Monoclinic Na2Sb2Ni2O7 from first principles

The starting structure is that of K2Sb2Al2O7 (P-3m1), with Al replaced by Ni, and K replaced by Na.

Method
VASP relaxed the atoms and the lattice in PBE+U, with PBE PAW potentials (O, Na_pv, Ni_pv, Sb), a 520 eV cutoff, Gaussian smearing of 0.05 eV, U = 6.2 eV on Ni d and 4×3×2 k-points along the computed cell's own vectors. r2SCAN was run once at that geometry, with no U, from the same starting spins. The spins are collinear and spin–orbit coupling is left out, so no moment has an orbital part. An atom's moment is the part within a sphere round it, so the atoms' moments needn't add up to the cell's. In a test, such moments on V to Ni lay typically 0.2 to 0.4 μB from measured ordered moments. In a test, a search of spin orders like the one below ended with antiparallel spins for three in four known antiferromagnets, and with parallel ones for seven in eight ferromagnets.

Computing times, on virtual CPUs of a shared server
Method | k-points | Work | Runs | Total CPU time
PBE+U (VASP) | 4×3×2 | 1 cell of 26 atoms, relaxed | 36 | 21 h
r2SCAN (VASP) | 4×3×2 | 1 cell of 26 atoms, fixed geometry | 1 | 1.7 h
A total includes any relaxation, mostly from another method's geometry, and further runs for band edges, spin states, other properties or references, whose cells and meshes can differ.

A machine-learned potential finds that the relaxed structure, once disturbed, distorts and gains about 156 meV per atom or more. The PBE+U formation energy is against the pure elements, each relaxed by the same method but with no U on Ni. It includes the fitted corrections of Wang et al. (2021) that the Materials Project uses: −0.687 eV for each O and −2.541 eV for each Ni. In a test on known compounds, such values lay typically 0.05 eV per atom from measured enthalpies, and over 0.18 in one case of ten. It doesn't show whether the crystal is stable against other compounds.

Structure
The crystal is monoclinic (C2/m). Its 26-atom cell in POSCAR format:
Na2Sb2Ni2O7
1.0
-5.6665 0 0
0 0.6942 -8.0635
0 -10.2378 0.8759
O Na Ni Sb
14 4 4 4
Direct
0.5 0.7017 0.6354
0 0.2983 0.8646
0.2467 0.3081 0.6326
0.7467 0.6919 0.8674
0 0 0
0.2533 0.6919 0.8674
0.7533 0.3081 0.6326
0 0.7017 0.1354
0.5 0.2983 0.3646
0.7467 0.3081 0.1326
0.2467 0.6919 0.3674
0.5 0 0.5
0.7533 0.6919 0.3674
0.2533 0.3081 0.1326
0 0.5593 0.6894
0.5 0.4407 0.8106
0.5 0.5593 0.1894
0 0.4407 0.3106
0 0.7748 0.9764
0 0.2252 0.0236
0.5 0.7748 0.4764
0.5 0.2252 0.5236
0 0.1606 0.6866
0.5 0.8394 0.8134
0.5 0.1606 0.1866
0 0.8394 0.3134

Spin moments in μB, in the same order of atoms:
PBE+U: −0.15 −0.15 0.13 0.13 0.00 0.13 0.13 0.15 0.15 −0.13 −0.13 0.00 −0.13 −0.13 0.00 0.00 0.00 0.00 2.05 −2.05 −2.05 2.05 0.00 0.00 0.00 0.00
r2SCAN: −0.17 −0.17 0.16 0.16 0.00 0.16 0.16 0.17 0.17 −0.16 −0.16 0.00 −0.16 −0.16 0.00 0.00 0.00 0.00 1.86 −1.86 −1.86 1.86 0.00 0.00 0.00 0.00

Results
Net spin moment of the 26-atom cell: PBE+U gives 0.00 μB, r2SCAN gives 0.00 μB
Formation energy: PBE+U gives −1.424 eV/atom
Volume: PBE+U gives 17.86 Å³ per atom

In PBE+U the state given has antiparallel spins that cancel, and a gap at the computed k-points. Its spins started with sizes of 1 μB on Ni. The cell was doubled to hold this order. The crystal was first relaxed from a start with parallel spins, and two other patterns of signs were then tried at that geometry. The lower lay 134 meV per atom of Ni below the first state, so it was relaxed in its turn and is the one given. The first had parallel spins, with a net moment of 12.00 μB for this cell. An order that wasn't tried may lie lower. The relaxation kept the symmetry of the atoms and their starting spins. Any distortions of under 0.02 Å were then averaged out. The crystal started in the space group P-3m1 and ended in C2/m. That change may belong to this one state at 0 K, and need not be seen in a sample.